Monoclinic Sm2Mn17C2 from first principles

The starting structure is Materials Project mp-1219352.

VASP relaxed the atoms and the lattice in PBE, with PBE PAW potentials (C, Mn_pv, Sm_3), a 520 eV cutoff, Gaussian smearing of 0.1 eV and 4×4×4 k-points along the computed cell's own vectors. The spins are collinear and spin–orbit coupling is left out, so no moment has an orbital part. An atom's moment is the part within a sphere round it, so the atoms' moments needn't add up to the cell's. In a test, such moments on V to Ni lay typically 0.2 to 0.4 μB from measured ordered moments.

Computing times, on virtual CPUs of a shared Intel Xeon server
Method | k-points | Work | Runs | Total CPU time
PBE (VASP) | 4×4×4 | 1 cell of 21 atoms, relaxed | 3 | 11 h
A total includes any relaxation, mostly from another method's geometry, and further runs for band edges, spin states, other properties or references, whose cells and meshes can differ.

The 4f electrons of Sm are frozen in the core, as in Sm³⁺, so no computed moment includes theirs. By Hund's rules the free ion has 0.71 μB, from spin and orbit together, and a crystal's field can lower that. The PBE formation energy is against the pure elements, each relaxed by the same method, and has no fitted corrections. In a test on known compounds, such values lay typically 0.05 eV per atom from measured enthalpies, and over 0.18 in one case of ten. It doesn't show whether the crystal is stable against other compounds.

The crystal is monoclinic, C2/m (No. 12), with a = 9.565 Å, b = 8.665 Å, c = 6.439 Å, β = 98.2°. These and the sites are of the conventional cell, and the computed one has 21 atoms.

Element | Site | Position | Spin moment in PBE, without the 4f electrons of Sm (μB)
C | 4f | 1/4, 1/4, 1/2 | −0.06
Mn | 4i | 0.0951, 0, 0.9024 | −1.86
Mn | 4g | 0, 0.2711, 0 | −1.80
Mn | 8j | 0.1439, 0.1381, 0.2809 | 0.38
Mn | 8j | 0.0995, 0.2351, 0.6623 | 1.62
Mn | 4i | 0.3484, 0, 0.1258 | 2.66
Mn | 2c | 0, 0, 1/2 | 0.78
Mn | 4e | 1/4, 1/4, 0 | 0.11
Sm | 4i | 0.6452, 0, 0.3473 | −0.07

Property | Method and value
Net spin moment of the 21-atom cell, without the 4f electrons of Sm | PBE gives 6.66 μB
Formation energy | PBE gives −0.035 eV/atom
Volume | PBE gives 12.58 Å³ per atom

In PBE the state given has antiparallel spins that don't cancel, and no gap or one of under 0.1 eV. Its spins started with sizes of 4 μB on Mn. The crystal was relaxed from a start with parallel spins. No other order was tried, so the true one is left open. The relaxation kept the symmetry of the atoms and their starting spins. Any distortions of under 0.02 Å were then averaged out.